Relaxed structures: NbPSe

In NbPSe, a fraction x of the Se atoms was replaced by S. Every composition used one cell of 12 atoms with 4 of these sites, and the atoms and the lattice relaxed.

Nb2P2SeS (Imm2), relaxed in PBEsol:
{"group": "Imm2", "cell": {"a": 3.421, "b": 4.753, "c": 12.14}, "sites": [["Nb", "2b", 0, 0.5, 0.119], ["Nb", "2b", 0, 0.5, 0.8794], ["P", "4d", 0, 0.2632, 0.5001], ["S", "2a", 0, 0, 0.2132], ["Se", "2a", 0, 0, 0.7883]]}

NbPS (C2/m), relaxed in PBEsol:
{"group": "C2/m", "cell": {"a": 5.792, "b": 11.891, "c": 3.398, "beta": 125.92}, "sites": [["Nb", "4h", 0, 0.3753, 0.5], ["P", "4i", 0.2376, 0, 0.7376], ["S", "4g", 0, 0.212, 0]]}
